Relaxed structures: Cu2ZnGeS4

In Cu2ZnGeS4, one Cu atom in 10 was replaced by Ga or Bi. All runs used one cell of 40 atoms, in which the atoms and the lattice relaxed.

Ga substituting for Cu in Cu2ZnGeS4 (I-42m), 1 in 10, relaxed in r2SCAN:
{"group": "I-4", "cell": {"a": 11.946, "c": 10.667}, "sites": [["Cu", "2c", 0, 0.5, 0.25], ["Cu", "8g", 0.0971, 0.1987, 0.251], ["Cu", "8g", 0.103, 0.2, 0.7552], ["Ga", "2d", 0, 0.5, 0.75], ["Ge", "2a", 0, 0, 0], ["Ge", "8g", 0.1056, 0.7016, 0.4952], ["S", "8g", 0.0481, 0.8556, 0.8726], ["S", "8g", 0.0507, 0.3496, 0.1303], ["S", "8g", 0.0528, 0.8506, 0.371], ["S", "8g", 0.0531, 0.3491, 0.6307], ["S", "8g", 0.2463, 0.2495, 0.3729], ["Zn", "2b", 0, 0, 0.5], ["Zn", "8g", 0.0959, 0.7056, 0.0022]]}

Ga substituting for Cu in Cu2ZnGeS4 (I-42m), 1 in 10, relaxed in PBEsol:
{"group": "I-4", "cell": {"a": 11.886, "c": 10.571}, "sites": [["Cu", "2c", 0, 0.5, 0.25], ["Cu", "8g", 0.0973, 0.1985, 0.2506], ["Cu", "8g", 0.1026, 0.2001, 0.7551], ["Ga", "2d", 0, 0.5, 0.75], ["Ge", "2a", 0, 0, 0], ["Ge", "8g", 0.1059, 0.7017, 0.4949], ["S", "8g", 0.0487, 0.8541, 0.8707], ["S", "8g", 0.0497, 0.3494, 0.1323], ["S", "8g", 0.0522, 0.8517, 0.3691], ["S", "8g", 0.0535, 0.3478, 0.6302], ["S", "8g", 0.2461, 0.2503, 0.3706], ["Zn", "2b", 0, 0, 0.5], ["Zn", "8g", 0.0961, 0.7054, 0.0024]]}

Bi substituting for Cu in Cu2ZnGeS4 (I-42m), 1 in 10, relaxed in r2SCAN:
{"group": "I-4", "cell": {"a": 11.944, "c": 10.894}, "sites": [["Bi", "2d", 0, 0.5, 0.75], ["Cu", "2c", 0, 0.5, 0.25], ["Cu", "8g", 0.0948, 0.2023, 0.7552], ["Cu", "8g", 0.1018, 0.1962, 0.2499], ["Ge", "2a", 0, 0, 0], ["Ge", "8g", 0.1052, 0.7077, 0.4856], ["S", "8g", 0.0505, 0.8554, 0.3636], ["S", "8g", 0.0506, 0.8511, 0.8785], ["S", "8g", 0.0542, 0.3498, 0.1337], ["S", "8g", 0.0551, 0.3295, 0.6], ["S", "8g", 0.2419, 0.746, 0.632], ["Zn", "2b", 0, 0, 0.5], ["Zn", "8g", 0.099, 0.7089, 0.0171]]}

Bi substituting for Cu in Cu2ZnGeS4 (I-42m), 1 in 10, relaxed in PBEsol:
{"group": "I-4", "cell": {"a": 11.904, "c": 10.763}, "sites": [["Bi", "2d", 0, 0.5, 0.75], ["Cu", "2c", 0, 0.5, 0.25], ["Cu", "8g", 0.0959, 0.2009, 0.7557], ["Cu", "8g", 0.1016, 0.197, 0.2489], ["Ge", "2a", 0, 0, 0], ["Ge", "8g", 0.1061, 0.7078, 0.486], ["S", "8g", 0.0494, 0.856, 0.3621], ["S", "8g", 0.0511, 0.8498, 0.876], ["S", "8g", 0.0526, 0.3498, 0.1351], ["S", "8g", 0.0564, 0.3277, 0.6022], ["S", "8g", 0.244, 0.7472, 0.6341], ["Zn", "2b", 0, 0, 0.5], ["Zn", "8g", 0.0988, 0.7086, 0.0157]]}
